Crystal record: MnScBiFeO6 (R3)

MnScBiFeO6 was built from TiBi2FeO6 (P-1; itself made from LaFeO3 by substitution) by replacing Ti by Mn, then replacing 50% of the Bi by Sc in an ordered pattern.

Method
Structure relaxed by r2SCAN in the program VASP. Relaxed separately: PBEsol (VASP) and the machine-learned potential CHGNet 0.3.0.

Computing times, on virtual CPUs of a shared Intel Xeon server
Method | k-points | One run
r2SCAN (VASP) | 8×8×8 | 3.8 min on 12 CPUs
PBEsol (VASP) | 8×8×8 | 2.4 min on 8 CPUs
LAK (VASP) | 8×8×8 | 10 min on 4 CPUs
CHGNet 0.3.0 | n/a | under 1 s on 1 CPU
One run is the wall time to compute the 10-atom cell from scratch, at fixed geometry with those k-points, plus any analysis of its bands, orbitals and charges, which differs between methods.

A machine-learned potential finds that this structure, once disturbed, distorts and gains at least 16 meV per atom. Spin-orbit coupling is left out of the properties listed below, though the crystal holds Bi. The formation energy's elemental references include antiferromagnetic fcc Mn. Bulk MnScBiFeO6 was computed with parallel spins. At its relaxed geometry under PBEsol, one antiparallel start ends about 40 meV per magnetic atom higher, and no other order was tried.

Structure
The crystal is trigonal (R3). Its primitive cell in extended XYZ format, in Å:
10
Lattice="2.7368 -1.5802 4.3239 0.0002 3.1601 4.324 -2.7367 -1.5799 4.3241" pbc="T T T"
O 1.461 0.338 7.673
O -1.023 1.096 7.673
O -0.437 -1.435 7.673
O 0.915 -1.28 5.373
O 0.651 1.432 5.373
O -1.565 -0.152 5.374
Mn 0 0 6.481
Fe 0 0 0.074
Sc 0 0 9.306
Bi 0 0 3.374

Properties
Band gap (eV): r2SCAN gives 0.03, PBEsol gives 0.00
Formation energy (eV/atom): r2SCAN gives −2.128, PBEsol gives −1.921
Spin moment per atom (μB): r2SCAN gives 0.71, PBEsol gives 0.70
Volume per atom (Å³): r2SCAN gives 11.22, PBEsol gives 10.95, CHGNet 0.3.0 gives 11.98

The r2SCAN gap is so narrow that the bands may be crossed or inverted.

Stability
At 0 K, CHGNet 0.3.0 finds it unstable, with imaginary vibration at the zone centre (down to 210i cm⁻¹).